Relaxed structures: Ba2TiPbO6

The amount of N in Ba2TiPbO6 was varied, by putting it in place of one O atom in cells of 40 and 10 atoms. In each cell the atoms and the lattice relaxed.

N substituting for O in Ba2TiPbO6 (Fm-3m), 4.17% N, spin-polarized, relaxed in PBEsol (VASP):
{"group": "P4mm", "cell": {"a": 8.275, "c": 8.263}, "sites": [["Ba", "4d", 0.2478, 0.2478, 0.2507], ["Ba", "4d", 0.2499, 0.2499, 0.7487], ["N", "1b", 0.5, 0.5, 0.2373], ["O", "1a", 0, 0, 0.2383], ["O", "1a", 0, 0, 0.7629], ["O", "1b", 0.5, 0.5, 0.7575], ["O", "2c", 0, 0.5, 0.2616], ["O", "2c", 0, 0.5, 0.7393], ["O", "4e", 0, 0.2377, 0.0008], ["O", "4e", 0, 0.2614, 0.5003], ["O", "4f", 0.2348, 0.5, 0.5022], ["O", "4f", 0.2623, 0.5, 0.9988], ["Pb", "1a", 0, 0, 0.5006], ["Pb", "1b", 0.5, 0.5, 0.4985], ["Pb", "2c", 0, 0.5, 0.0002], ["Ti", "1a", 0, 0, 0.9987], ["Ti", "1b", 0.5, 0.5, 0.9972], ["Ti", "2c", 0, 0.5, 0.5003]]}

N substituting for O in Ba2TiPbO6 (Fm-3m), 16.7% N, spin-polarized, relaxed in PBEsol (VASP):
10
Lattice="0 4.1609 4.1609 4.144 0 4.1609 4.144 4.1609 0" pbc="T T T"
O 4.167 4.161 1.958
Ba 2.058 2.08 2.08
O 4.167 1.958 4.161
N 1.99 4.161 4.161
Pb 4.14 4.161 4.161
O 6.28 4.161 4.161
Ti 8.248 4.161 4.161
O 4.167 6.364 4.161
Ba 6.202 6.241 6.241
O 4.167 4.161 6.364
